Crystal record: Co4NiGe (P-6m2)

This crystal was built from Co4SiGe (P-6m2; itself made from Co2Ge by substitution) by replacing Si by Ni.

Structure relaxed by PBEsol in the program VASP. Also run on that structure: r2SCAN+rVV10 (VASP). Relaxed separately: the machine-learned potential SevenNet-0.

Computing times, on virtual CPUs of a shared Intel Xeon server
Method | k-points | One run
PBEsol (VASP) | 11×11×8 | 2.9 min on 2 CPUs
r2SCAN+rVV10 (VASP) | 11×11×8 | 9.9 min on 2 CPUs
SevenNet-0 | n/a | under 1 s on 1 CPU
One run is the wall time to compute the 6-atom cell from scratch, at fixed geometry with those k-points, plus any analysis of its bands, orbitals and charges, which differs between methods.

A machine-learned potential finds that this structure, once disturbed, distorts and gains at least 90 meV per atom. Bulk Co4NiGe was computed with parallel spins. At its relaxed geometry under PBEsol, the lower of two antiparallel starts ends about 25 meV per magnetic atom higher, and no other order was tried.

The crystal is hexagonal (P-6m2). Its primitive cell in JSON:
{"lattice_angstrom": [[3.948, 0.0, 0.0], [-1.974, 3.419, 0.0], [0.0, 0.0, 4.8354]], "species": ["Ni", "Co", "Co", "Co", "Co", "Ge"], "fractional": [[0.3333, 0.6667, 0.5], [0.3333, 0.6667, 0.0], [0.6667, 0.3333, 0.2606], [0.6667, 0.3333, 0.7394], [0.0, 0.0, 0.5], [0.0, 0.0, 0.0]]}

Method | Formation energy (eV/atom) | Spin moment per atom (μB) | Volume per atom (Å³) | Bulk modulus (GPa)
PBEsol | 0.002 | 0.85 | 10.88 | n/a
SevenNet-0 | −0.013 | n/a | 11.29 | 189
r2SCAN+rVV10 | n/a | 1.13 | n/a | n/a

It has no band gap in PBEsol, and the states at the Fermi level are mainly Co d. Local-orbital LDA in the program CP2K has no result, as it didn't converge within the allowed steps.

At 0 K, SevenNet-0 finds it unstable, with imaginary vibration at the zone centre (down to 76i cm⁻¹).